Computed properties of CsSrBrCl2 (P4/mmm)

CsSrBrCl2 was modelled from CsPbBr3 (Pm-3m) by replacing 66.7% of the Br by Cl in an ordered pattern, then replacing Pb by Sr.

Method
Quantum ESPRESSO relaxed the cell in PBE, with GBRV 1.5 ultrasoft PBE pseudopotentials, cutoffs of 60 Ry for the orbitals and 480 Ry for the density, and Gaussian smearing of 0.02 eV. That geometry also served for the hybrid B3LYP (VASP). A copy was also relaxed with the machine-learned potential PET-MAD-S 1.6.

Computing times, on virtual CPUs of a shared server
Method | k-points | One run
PBE (Quantum ESPRESSO) | 5×5×4 | 2.6 min on 2 CPUs
B3LYP (VASP) | 3×3×3 | not given
PET-MAD-S 1.6 | n/a | under 1 s on 1 CPU
One run is the wall time to compute the 5-atom cell from scratch, at fixed geometry with those k-points, plus any analysis of its bands, orbitals and charges, which differs between methods.

A machine-learned potential finds that this structure, once disturbed, distorts and gains at least 16 meV per atom. The B3LYP k-mesh misses a band edge, which was reached by a step of 0.11 eV along the PBE bands. The formation energy's elemental references include the Br2 molecule.

Structure
The crystal is tetragonal (P4/mmm). Its primitive cell in POSCAR format:
CsSrBrCl2
1.0
5.7057 0 0
0 5.7057 0
0 0 6.0645
Br Cl Cs Sr
1 2 1 1
Direct
0.5 0.5 0
0.5 0 0.5
0 0.5 0.5
0 0 0
0.5 0.5 0.5

Sr has 2 Br at 3.03 and 4 Cl at 2.85 Å.

Properties
Method | Band gap (eV) | Formation energy (eV/atom) | Volume per atom (Å³) | Bulk modulus (GPa)
PBE | 4.64 | −2.268 | 39.49 | n/a
B3LYP | 6.16 | n/a | n/a | n/a
PET-MAD-S 1.6 | n/a | −2.555 | 38.41 | 21

In PBE the gap is indirect; the valence edge is mainly Br p and Cl p.

Stability
At 0 K, PET-MAD-S 1.6 finds a vibration that is very soft or unstable.